NbPt2SeTe5 (P3m1)

NbPt2SeTe5 was derived from HfPt2SeTe5 (P3m1; itself made from PtTe2 by substitution) by replacing Hf by Nb.

Method
The geometry is from PBE+D3(BJ) (VASP, 450 eV cutoff) under symmetry constraints.

Computing times, on virtual CPUs of a shared server
Method | k-points | One run
PBE+D3(BJ) (VASP) | 10×10×2 | not given
r2SCAN (GPAW) | 10×10×2 | 3.5 min on 6 CPUs
One run is the wall time to compute the 9-atom cell from scratch, at fixed geometry with those k-points, plus any analysis of its bands, orbitals and charges, which differs between methods.

A machine-learned potential finds that this structure, once disturbed, distorts and gains at least 8 meV per atom. The density of states is a broadened average over interpolated bands, and can be 20% or more from the value at the Fermi level itself.

Structure
The crystal is trigonal (P3m1). Its primitive cell in POSCAR format:
NbPt2SeTe5
1.0
1.9581 -3.3916 0
-3.9163 0 0
0 0 -16.4486
Se Te Nb Pt
1 5 1 2
Direct
0 0 0.4301
0 0 0.7566
0.6667 0.3333 0.9062
0.6667 0.3333 0.5838
0 0 0.0792
0.6667 0.3333 0.2376
0.3333 0.6667 0.343
0.3333 0.6667 0.9922
0.3333 0.6667 0.6713

Properties
Property | PBE+D3(BJ)
Formation energy (eV/atom) | −0.389
Volume per atom (Å³) | 24.28
Density of states at E_F (states/eV per atom) | 0.55

It has no band gap in PBE+D3(BJ), and the states at the Fermi level are mainly Nb d and Te p.